Relaxed structures: TiWGe2Si2

In TiWGe2Si2, a fraction x of the W atoms was replaced by Mo. Every composition used one cell of 12 atoms with 2 of these sites, and the atoms and the lattice relaxed.

TiWGe2Si2 (F222), relaxed in r2SCAN (our DFT code):
{"group": "F222", "cell": {"a": 4.74, "b": 8.555, "c": 8.634}, "sites": [["Ge", "8f", 0, 0.1515, 0], ["Si", "8i", 0.25, 0.0946, 0.25], ["Ti", "4b", 0, 0, 0.5], ["W", "4d", 0.25, 0.25, 0.75]]}

TiWGe2Si2 (F222), relaxed in vdW-DF3-opt2 (Quantum ESPRESSO):
{"group": "F222", "cell": {"a": 4.759, "b": 8.488, "c": 8.674}, "sites": [["Ge", "8f", 0, 0.1535, 0], ["Si", "8i", 0.25, 0.0913, 0.25], ["Ti", "4b", 0, 0, 0.5], ["W", "4d", 0.25, 0.25, 0.75]]}

TiWGe2Si2 (F222), relaxed in HISS (our DFT code):
{"group": "F222", "cell": {"a": 4.696, "b": 8.54, "c": 8.556}, "sites": [["Ge", "8g", 0, 0, 0.1504], ["Si", "8h", 0.25, 0.25, 0.5955], ["Ti", "4b", 0, 0, 0.5], ["W", "4c", 0.25, 0.25, 0.25]]}

TiWGe2Si2 (F222), relaxed in HSE06 (our DFT code):
{"group": "F222", "cell": {"a": 4.723, "b": 8.573, "c": 8.595}, "sites": [["Ge", "8f", 0, 0.1511, 0], ["Si", "8i", 0.25, 0.095, 0.25], ["Ti", "4b", 0, 0, 0.5], ["W", "4d", 0.25, 0.25, 0.75]]}

Ti2MoWGe4Si4 (C222), relaxed in PBEsol (our DFT code):
{"group": "C222", "cell": {"a": 8.371, "b": 8.669, "c": 4.737}, "sites": [["Ge", "8l", 0.0942, 0.2505, 0.7511], ["Mo", "2b", 0, 0.5, 0], ["Si", "4e", 0.1606, 0, 0], ["Si", "4f", 0.1614, 0.5, 0.5], ["Ti", "4k", 0.25, 0.25, 0.2514], ["W", "2d", 0, 0, 0.5]]}

Ti2MoWGe4Si4 (C222), relaxed in vdW-DF3-opt2 (Quantum ESPRESSO):
{"group": "C222", "cell": {"a": 8.471, "b": 8.675, "c": 4.763}, "sites": [["Ge", "8l", 0.0954, 0.2504, 0.751], ["Mo", "2b", 0, 0.5, 0], ["Si", "4e", 0.1592, 0, 0], ["Si", "4f", 0.1601, 0.5, 0.5], ["Ti", "4k", 0.25, 0.25, 0.2513], ["W", "2d", 0, 0, 0.5]]}

Ti2MoWGe4Si4 (C222), relaxed in HISS (our DFT code):
{"group": "C222", "cell": {"a": 8.519, "b": 8.545, "c": 4.7}, "sites": [["Ge", "8l", 0.0984, 0.2506, 0.7513], ["Mo", "2b", 0, 0.5, 0], ["Si", "4e", 0.1552, 0, 0], ["Si", "4f", 0.1563, 0.5, 0.5], ["Ti", "4k", 0.25, 0.25, 0.2513], ["W", "2d", 0, 0, 0.5]]}

Ti2MoWGe4Si4 (C222), relaxed in HSE06 (our DFT code):
{"group": "C222", "cell": {"a": 8.54, "b": 8.599, "c": 4.728}, "sites": [["Ge", "8l", 0.0977, 0.2506, 0.7512], ["Mo", "2b", 0, 0.5, 0], ["Si", "4e", 0.1556, 0, 0], ["Si", "4f", 0.1567, 0.5, 0.5], ["Ti", "4k", 0.25, 0.25, 0.2513], ["W", "2d", 0, 0, 0.5]]}

TiMoGe2Si2 (F222), relaxed in r2SCAN (our DFT code):
{"group": "F222", "cell": {"a": 4.754, "b": 8.5, "c": 8.651}, "sites": [["Ge", "8f", 0, 0.1539, 0], ["Mo", "4d", 0.25, 0.25, 0.75], ["Si", "8i", 0.25, 0.0921, 0.25], ["Ti", "4b", 0, 0, 0.5]]}

TiMoGe2Si2 (F222), relaxed in PBEsol (our DFT code):
{"group": "F222", "cell": {"a": 4.741, "b": 8.365, "c": 8.663}, "sites": [["Ge", "8f", 0, 0.1567, 0], ["Mo", "4d", 0.25, 0.25, 0.75], ["Si", "8i", 0.25, 0.0884, 0.25], ["Ti", "4b", 0, 0, 0.5]]}

TiMoGe2Si2 (F222), relaxed in HSE06 (our DFT code):
{"group": "F222", "cell": {"a": 4.731, "b": 8.507, "c": 8.605}, "sites": [["Ge", "8f", 0, 0.1534, 0], ["Mo", "4d", 0.25, 0.25, 0.75], ["Si", "8i", 0.25, 0.0927, 0.25], ["Ti", "4b", 0, 0, 0.5]]}
